Computed properties of CaZn2Pd3 (P6/mmm)

CaZn2Pd3 was derived from CaPd5 (P6/mmm) by replacing 40% of the Pd by Zn in an ordered pattern.

Structure relaxed by PBE in the program VASP. Relaxed separately: the machine-learned potential PET-OMat-S.

Computing times, on virtual CPUs of a shared server
Method | k-points | One run
PBE (VASP) | 9×9×9 | 1.9 min on 1 CPU
PET-OMat-S | n/a | under 1 s on 1 CPU
One run is the wall time to compute the 6-atom cell from scratch, at fixed geometry with those k-points, plus any analysis of its bands, orbitals and charges, which differs between methods.

The density of states is a broadened average over interpolated bands, and can be 20% or more from the value at the Fermi level itself.

Property | PBE | PET-OMat-S
Formation energy (eV/atom) | −0.621 | −0.635
Volume per atom (Å³) | 18.24 | 18.24
Bulk modulus (GPa) | n/a | 94
Density of states within 0.4 eV of E_F (states/eV per atom) | 0.35 | n/a

It has no band gap in PBE, and the states at the Fermi level are mainly Pd d and Pd p.

At 0 K, PET-OMat-S finds a vibration that is very soft or unstable.

The crystal is hexagonal (P6/mmm). Its primitive cell in extended XYZ format, in Å:
6
Lattice="5.6179 0 0 -2.8089 4.8652 0 0 0 4.0031" pbc="T T T"
Ca 0 0 0
Zn 0 3.243 0
Zn 2.809 1.622 0
Pd 2.809 0 2.002
Pd 1.404 2.433 2.002
Pd -1.404 2.433 2.002